Relaxed structures: LaNb2Al4

One point defect at a time was put into LaNb2Al4: Nb vacancy; La-on-Nb antisite; La vacancy. The perfect cell has 28 atoms. Its lattice was held, and the atoms relaxed.

A neutral Nb vacancy in LaNb2Al4 (I4/mmm), 28-atom cell, relaxed in r2SCAN:
{"group": "I-42m", "cell": {"a": 9.968, "c": 10.935}, "sites": [["Al", "16j", 0.0516, 0.2464, 0.1319], ["Al", "16j", 0.0646, 0.2546, 0.6427], ["La", "8i", 0.2401, 0.2401, 0.3944], ["Nb", "2a", 0, 0, 0], ["Nb", "4c", 0, 0.5, 0], ["Nb", "4d", 0, 0.5, 0.25], ["Nb", "4e", 0, 0, 0.254]]}

A neutral Nb vacancy in LaNb2Al4 (I4/mmm), 28-atom cell, relaxed in PBEsol:
{"group": "I-42m", "cell": {"a": 9.93, "c": 10.732}, "sites": [["Al", "16j", 0.0528, 0.2472, 0.1313], ["Al", "16j", 0.0616, 0.253, 0.6366], ["La", "8i", 0.2441, 0.2441, 0.39], ["Nb", "2a", 0, 0, 0], ["Nb", "4c", 0, 0.5, 0], ["Nb", "4d", 0, 0.5, 0.25], ["Nb", "4e", 0, 0, 0.254]]}

A neutral Nb vacancy in LaNb2Al4 (I4/mmm), 28-atom cell, relaxed in r2SCAN+SOC:
{"group": "I-42m", "cell": {"a": 9.966, "c": 10.941}, "sites": [["Al", "16j", 0.0516, 0.2464, 0.1319], ["Al", "16j", 0.0646, 0.2546, 0.6427], ["La", "8i", 0.2401, 0.2401, 0.3943], ["Nb", "2a", 0, 0, 0], ["Nb", "4c", 0, 0.5, 0], ["Nb", "4d", 0, 0.5, 0.25], ["Nb", "4e", 0, 0, 0.2541]]}

A neutral La-on-Nb antisite in LaNb2Al4 (I4/mmm), 28-atom cell, relaxed in r2SCAN:
{"group": "I-42m", "cell": {"a": 9.968, "c": 10.935}, "sites": [["Al", "16j", 0.0522, 0.2476, 0.128], ["Al", "16j", 0.0678, 0.2597, 0.648], ["La", "2b", 0, 0, 0.5], ["La", "8i", 0.2413, 0.2413, 0.3904], ["Nb", "2a", 0, 0, 0], ["Nb", "4c", 0, 0.5, 0], ["Nb", "4d", 0, 0.5, 0.25], ["Nb", "4e", 0, 0, 0.2462]]}

A neutral La-on-Nb antisite in LaNb2Al4 (I4/mmm), 28-atom cell, relaxed in PBEsol:
{"group": "I-42m", "cell": {"a": 9.93, "c": 10.732}, "sites": [["Al", "16j", 0.0527, 0.2475, 0.1272], ["Al", "16j", 0.066, 0.2593, 0.6434], ["La", "2b", 0, 0, 0.5], ["La", "8i", 0.2435, 0.2435, 0.3873], ["Nb", "2a", 0, 0, 0], ["Nb", "4c", 0, 0.5, 0], ["Nb", "4d", 0, 0.5, 0.25], ["Nb", "4e", 0, 0, 0.2473]]}

A neutral La-on-Nb antisite in LaNb2Al4 (I4/mmm), 28-atom cell, relaxed in r2SCAN+SOC:
{"group": "I-42m", "cell": {"a": 9.966, "c": 10.941}, "sites": [["Al", "16j", 0.0522, 0.2476, 0.128], ["Al", "16j", 0.0677, 0.2597, 0.6479], ["La", "2b", 0, 0, 0.5], ["La", "8i", 0.2414, 0.2414, 0.3903], ["Nb", "2a", 0, 0, 0], ["Nb", "4c", 0, 0.5, 0], ["Nb", "4d", 0, 0.5, 0.25], ["Nb", "4e", 0, 0, 0.2461]]}

A neutral La vacancy in LaNb2Al4 (I4/mmm), 28-atom cell, relaxed in r2SCAN:
{"group": "I4/mmm", "cell": {"a": 9.968, "c": 10.935}, "sites": [["Al", "8i", 0, 0.2702, 0], ["Al", "8j", 0, 0.3158, 0.5], ["Al", "16n", 0, 0.1921, 0.2495], ["La", "2b", 0, 0, 0.5], ["La", "4d", 0, 0.5, 0.25], ["Nb", "16m", 0.2476, 0.2476, 0.3743]]}

A neutral La vacancy in LaNb2Al4 (I4/mmm), 28-atom cell, relaxed in PBEsol:
{"group": "I4/mmm", "cell": {"a": 9.93, "c": 10.732}, "sites": [["Al", "8i", 0, 0.2719, 0], ["Al", "8j", 0, 0.3182, 0.5], ["Al", "16n", 0, 0.1917, 0.2497], ["La", "2b", 0, 0, 0.5], ["La", "4d", 0, 0.5, 0.25], ["Nb", "16m", 0.2473, 0.2473, 0.3744]]}

A neutral La vacancy in LaNb2Al4 (I4/mmm), 28-atom cell, relaxed in r2SCAN+SOC:
{"group": "I4/mmm", "cell": {"a": 9.966, "c": 10.941}, "sites": [["Al", "8i", 0, 0.2701, 0], ["Al", "8j", 0, 0.3158, 0.5], ["Al", "16n", 0, 0.1921, 0.2496], ["La", "2b", 0, 0, 0.5], ["La", "4d", 0, 0.5, 0.25], ["Nb", "16m", 0.2477, 0.2477, 0.3743]]}
